Relaxed structures: HfTiB2

Films of HfTiB2 with (100) faces were cut to different thicknesses. Each has the bulk's composition, and bare surfaces. Indices refer to the conventional cell of the ordered crystal (Pmn21). The in-plane lattice was held at the bulk's, and all atoms relaxed.

The (100) surface of HfTiB2 (Pmn21), 4.7 Å film, relaxed in PBEsol:
12
Lattice="6.268 0 0 0 4.7297 0 0 0 16.1226" pbc="T T F"
Hf 2.626 2.803 6.398
Ti 5.835 4.245 6.523
B 1.718 0.34 6.628
B 4.951 2.085 6.604
Hf 3.631 0.584 8.061
Ti 0.426 1.746 8.061
B 4.548 2.961 8.061
B 1.33 4.14 8.061
B 1.718 0.34 9.495
B 4.951 2.085 9.518
Ti 5.835 4.245 9.599
Hf 2.626 2.803 9.725

The (100) surface of HfTiB2 (Pmn21), 6.2 Å film, relaxed in PBEsol:
16
Lattice="6.268 0 0 0 4.7297 0 0 0 17.6839" pbc="T T F"
Hf 2.648 2.822 6.395
Ti 5.87 4.217 6.534
B 1.706 0.371 6.606
B 4.947 2.075 6.592
Hf 3.638 0.558 8.028
Ti 0.427 1.76 8.063
B 4.552 2.889 8.072
B 1.332 4.225 8.054
B 1.716 0.525 9.612
B 4.936 1.861 9.629
Ti 5.841 4.125 9.621
Hf 2.63 2.923 9.656
B 4.562 2.736 11.078
B 1.321 4.44 11.092
Ti 0.398 1.852 11.15
Hf 3.62 0.457 11.289

The (100) surface of HfTiB2 (Pmn21), 7.8 Å film, relaxed in PBEsol:
20
Lattice="6.268 0 0 0 4.7297 0 0 0 19.2452" pbc="T T F"
Hf 2.625 2.815 6.398
Ti 5.871 4.233 6.521
B 1.708 0.356 6.611
B 4.956 2.075 6.594
Hf 3.634 0.576 8.027
Ti 0.414 1.747 8.073
B 4.562 2.91 8.062
B 1.328 4.212 8.061
B 1.693 0.439 9.623
B 4.922 1.957 9.623
Hf 2.627 2.91 9.623
Ti 5.827 4.14 9.623
Hf 3.634 0.576 11.218
Ti 0.414 1.747 11.172
B 4.562 2.91 11.184
B 1.328 4.212 11.184
B 1.708 0.356 12.634
B 4.956 2.075 12.651
Ti 5.871 4.233 12.724
Hf 2.625 2.815 12.848

The (100) surface of HfTiB2 (Pmn21), 9.4 Å film, relaxed in PBEsol:
24
Lattice="6.268 0 0 0 4.7297 0 0 0 20.8065" pbc="T T F"
Hf 2.624 2.818 6.398
Ti 5.868 4.235 6.517
B 1.713 0.364 6.615
B 4.963 2.058 6.599
Hf 3.645 0.573 8.032
Ti 0.426 1.753 8.079
B 4.57 2.9 8.062
B 1.326 4.226 8.065
B 1.69 0.457 9.612
B 4.928 1.944 9.618
Hf 2.64 2.927 9.626
Ti 5.839 4.123 9.64
Hf 3.628 0.562 11.181
Ti 0.429 1.758 11.167
B 4.578 2.822 11.195
B 1.34 4.309 11.188
B 1.698 0.535 12.745
B 4.942 1.861 12.742
Ti 5.842 4.118 12.728
Hf 2.623 2.938 12.775
B 4.555 2.729 14.192
B 1.305 4.423 14.207
Ti 0.4 1.87 14.29
Hf 3.644 0.453 14.409
